Tetragonal BaCdGa3 from first principles

BaCdGa3 was modelled from BaMgGa3 (I-4m2) by replacing Mg by Cd.

We optimised the atoms and lattice with plane-wave r2SCAN in our DFT code, keeping the symmetry. For comparison we relaxed it with the hybrid HSE06 (our DFT code), PBEsol (our DFT code) and the machine-learned potential PET-MAD-S 1.6.

Computing times, on virtual CPUs of a shared AMD EPYC server
Method | k-points | One run
r2SCAN (our DFT code) | 9×9×9 | 75 s on 1 CPU
PBEsol (our DFT code) | 9×9×9 | 48 s on 1 CPU
r2SCAN+rVV10 (our DFT code) | 9×9×9 | 38 s on 1 CPU
TM (VASP) | 9×9×9 | not given
HSE06 (our DFT code) | 7×7×7 | 66 s on 4 CPUs
PET-MAD-S 1.6 | n/a | under 1 s on 1 CPU
One run is the wall time to compute the 5-atom cell from scratch, at fixed geometry with those k-points, plus any analysis of its bands, orbitals and charges, which differs between methods.

HSE06 tends to make a metal's bands too wide and its moments too large, so a GGA is often nearer to measurement. The density of states is a broadened average over interpolated bands, and can be 20% or more from the value at the Fermi level itself.

Property | r2SCAN | HSE06 | PBEsol | PET-MAD-S 1.6
Formation energy (eV/atom) | −0.450 | −0.428 | −0.425 | −0.467
Volume per atom (Å³) | 23.71 | 23.93 | 22.93 | 23.64
Bulk modulus (GPa) | n/a | 47 | 51 | 46
Density of states at E_F (states/eV per atom) | 0.33 | 0.28 | 0.34 | n/a
Shear modulus (GPa) | n/a | n/a | 31 | 31
Debye temperature from elasticity (K) | n/a | n/a | 250 | 253
Highest phonon at Γ (cm⁻¹) | 184 | 189 | 191 | 184

It has no band gap in r2SCAN, and the states at the Fermi level are mainly Ga p. It has none in HSE06 either. Local-orbital vdW-DF2 in the program SIESTA disagrees on the volume per atom, giving 28.38 Å³.

At 0 K, r2SCAN finds no imaginary vibration at the zone centre.

The crystal is tetragonal (I-4m2). Its primitive cell in extended XYZ format, in Å:
5
Lattice="0 4.5988 0 4.5988 0 0 -2.2994 -2.2994 -5.6051" pbc="T T T"
Cd 0 2.299 -2.803
Ga 2.299 0 -2.803
Ga 2.299 2.299 -1.299
Ga 0 0 -4.306
Ba 0 0 0